Crystal record: Sc2TiIn (P4/mmm)

This crystal was built from Sc2ZrIn (P4/mmm) by replacing Zr by Ti.

How was it computed?
r2SCAN: meta-GGA DFT (our DFT code), gave the structure
HSE06: hybrid DFT (our DFT code), relaxed for itself
PBEsol: plane-wave DFT (our DFT code), relaxed for itself

Computing times, on virtual CPUs of a shared AMD EPYC server
Method | k-points | One run
r2SCAN (our DFT code) | 12×12×5 | 35 s on 1 CPU
r2SCAN (VASP) | 12×12×5 | not given
PBEsol (our DFT code) | 12×12×5 | 23 s on 1 CPU
LAK (VASP) | 12×12×5 | not given
MS0 (VASP) | 12×12×5 | not given
HSE06 (our DFT code) | 10×10×4 | 66 s on 4 CPUs
RPA@r2SCAN (VASP) | n/a | not given
PBEsol+DMFT (w2dynamics) | 14×14×6 | not given
One run is the wall time to compute the 4-atom cell from scratch, at fixed geometry with those k-points, plus any analysis of its bands, orbitals and charges, which differs between methods. The RPA's time for a cell covers about twenty starts of its program, on the primitive cell and several k-meshes, which count as one run. DMFT's k-points and times are for primitive cells, which can have fewer atoms, and one run covers its bands and all the iterations of its loop.

A machine-learned potential finds that this structure, once disturbed, distorts and gains at least 44 meV per atom. HSE06 tends to make a metal's bands too wide and its moments too large, so a GGA is often nearer to measurement. The density of states is a broadened average over interpolated bands, and can be 20% or more from the value at the Fermi level itself.

Where are the atoms?
The crystal is tetragonal (P4/mmm). Its primitive cell in POSCAR format:
Sc2TiIn
1.0
3.3097 0 0
0 3.3097 0
0 0 7.8775
Sc Ti In
2 1 1
Direct
0 0 0.2436
0 0 0.7564
0.5 0.5 0
0.5 0.5 0.5

What does the calculation predict?
Property | r2SCAN | HSE06 | PBEsol
Formation energy (eV/atom) | −0.233 | −0.214 | −0.205
Volume per atom (Å³) | 21.57 | 21.63 | 20.81
Bulk modulus (GPa) | 78 | 78 | 79
Density of states at E_F (states/eV per atom) | 1.10 | 0.80 | 1.17
Shear modulus (GPa) | 38 | 42 | 40
Debye temperature from elasticity (K) | 334 | 349 | 339

It has no band gap in r2SCAN, and the states at the Fermi level are mainly Sc d and Ti d. It has none in HSE06 either. Dynamical mean-field theory (PBEsol+DMFT in w2dynamics; U = 3.7 eV and J = 0.57 eV on Ti d) describes the paramagnet at 600 K. Such results depend on U and J. The paramagnet is a Fermi liquid. It has a mass enhancement of 1.2 and no large unscreened d moment.

What is known of its stability?
At 0 K, PBEsol finds no imaginary vibration at the zone centre, though the machine-learned potential PET-OMat-S finds it unstable, with imaginary vibration in a supercell of 64 atoms (down to 135i cm⁻¹). The RPA's numerical error is about 5 meV per atom in a crystal with a clear gap and 15 in one without, or at times three times that, so it doesn't resolve smaller differences. In RPA@r2SCAN (VASP), at the r2SCAN geometry, this crystal's formation energy from the elements is −0.206 eV/atom.